Relaxed structures: MoTe2

In a sheet of MoTe2, every Te atom was replaced by S or Se. Each began in the structure of MoTe2, and the atoms and the in-plane lattice relaxed within its symmetry.

A sheet of MoTe2, relaxed in PBE (CP2K):
6
Lattice="3.5149 0 0 0 6.3662 0 0 0 17.1249" pbc="T T F"
Te 2.636 0.501 6.476
Te 0.879 3.643 7.078
Mo 0.879 1.141 8.458
Mo 2.636 5.225 8.667
Te 2.636 2.723 10.047
Te 0.879 5.865 10.648

A sheet of MoSe2, relaxed in PBE (CP2K):
6
Lattice="3.2974 0 0 0 5.966 0 0 0 16.8496" pbc="T T F"
Se 2.473 0.489 6.544
Se 0.824 3.435 7.016
Mo 0.824 1.135 8.339
Mo 2.473 4.831 8.51
Se 2.473 2.531 9.834
Se 0.824 5.477 10.306
